Trigonal Ba3Pd2Ag7 from first principles

The starting structure is a calculated one from the Alexandria database (agm005617158).

How was it computed?
r2SCAN: meta-GGA DFT (our DFT code), gave the structure
HSE06: hybrid DFT (our DFT code), at the r2SCAN geometry
PBEsol: plane-wave DFT (our DFT code), relaxed for itself
PET-MAD-S 1.6: machine-learned potential, relaxed for itself

Computing times, on virtual CPUs of a shared AMD EPYC server
Method | k-points | One run
r2SCAN (our DFT code) | 6×6×6 | 2.1 min on 2 CPUs
r2SCAN (VASP) | 6×6×6 | not given
PBEsol (our DFT code) | 6×6×6 | 75 s on 1 CPU
r2SCAN+D3(BJ)-ATM (our DFT code) | 6×6×6 | 63 s on 1 CPU
HSE06 (our DFT code) | 6×6×6 | 73 s on 16 CPUs
HSE12s (our DFT code) | 6×6×6 | 2.1 min on 16 CPUs
PET-MAD-S 1.6 | n/a | under 1 s on 1 CPU
One run is the wall time to compute the 12-atom cell from scratch, at fixed geometry with those k-points, plus any analysis of its bands, orbitals and charges, which differs between methods.

HSE06 tends to make a metal's bands too wide and its moments too large, so a GGA is often nearer to measurement. The density of states is a broadened average over interpolated bands, and can be 20% or more from the value at the Fermi level itself.

Where are the atoms?
The crystal is trigonal, R-3m (No. 166, hexagonal axes), with a = 5.808 Å, c = 28.733 Å. Its sites are Pd 6c (0, 0, 0.1673); Ag 3a (0, 0, 0), 18h (0.3325, 0.1662, 0.0883); Ba 3b (0, 0, 1/2), 6c (0, 0, 0.3597).

What is known of its stability?
At 0 K, PBEsol finds no imaginary vibration at the zone centre.

What does the calculation predict?
Formation energy (eV/atom): r2SCAN gives −0.237, PBEsol gives −0.227, PET-MAD-S 1.6 gives −0.267
Volume per atom (Å³): r2SCAN gives 23.32, PBEsol gives 22.22, PET-MAD-S 1.6 gives 23.02
Bulk modulus (GPa): PBEsol gives 65, PET-MAD-S 1.6 gives 59
Density of states within 0.4 eV of E_F (states/eV per atom): r2SCAN gives 0.44, HSE06 gives 0.39, PBEsol gives 0.45
Shear modulus (GPa): PBEsol gives 21, PET-MAD-S 1.6 gives 19
Debye temperature from elasticity (K): PBEsol gives 188, PET-MAD-S 1.6 gives 179
Highest phonon at Γ (cm⁻¹): PBEsol gives 189, PET-MAD-S 1.6 gives 183

It has no band gap in r2SCAN. It has none in HSE06 or HSE12s either.